Relaxed structures: Co4GeSi3

One point defect at a time was put into Co4GeSi3: Co vacancy (next to 6 Co, 1 Ge and 6 Si); Ge-on-Co antisite (next to 6 Co, 1 Ge and 6 Si). The perfect cell has 32 atoms. Its lattice was held, and the atoms relaxed.

A neutral Co vacancy (next to 6 Co, 1 Ge and 6 Si) in Co4GeSi3 (R3), 32-atom cell, relaxed in PBEsol (VASP):
{"group": "R3", "cell": {"a": 12.512, "c": 7.712}, "sites": [["Co", "9b", 0.0468, 0.7028, 0.9481], ["Co", "9b", 0.047, 0.2017, 0.9518], ["Co", "9b", 0.1309, 0.0116, 0.6188], ["Co", "9b", 0.1609, 0.4566, 0.9487], ["Co", "9b", 0.1654, 0.3334, 0.4804], ["Ge", "3a", 0, 0, 0.8585], ["Ge", "9b", 0.0011, 0.5004, 0.8431], ["Si", "9b", 0.0215, 0.3881, 0.3864], ["Si", "9b", 0.0231, 0.8878, 0.387], ["Si", "9b", 0.0322, 0.8113, 0.7174], ["Si", "9b", 0.1902, 0.7185, 0.7162]]}

A neutral Ge-on-Co antisite (next to 6 Co, 1 Ge and 6 Si) in Co4GeSi3 (R3), 32-atom cell, relaxed in PBEsol (VASP):
{"group": "R3", "cell": {"a": 12.512, "c": 7.712}, "sites": [["Co", "9b", 0.0487, 0.1994, 0.9495], ["Co", "9b", 0.0488, 0.6998, 0.946], ["Co", "9b", 0.135, 0.0138, 0.6159], ["Co", "9b", 0.1643, 0.3355, 0.4809], ["Co", "9b", 0.1649, 0.4618, 0.9451], ["Ge", "3a", 0, 0, 0.1634], ["Ge", "3a", 0, 0, 0.8344], ["Ge", "9b", 0.0028, 0.4999, 0.8415], ["Si", "9b", 0.019, 0.3857, 0.3859], ["Si", "9b", 0.0216, 0.8759, 0.4071], ["Si", "9b", 0.0314, 0.812, 0.7204], ["Si", "9b", 0.1809, 0.7246, 0.7083]]}
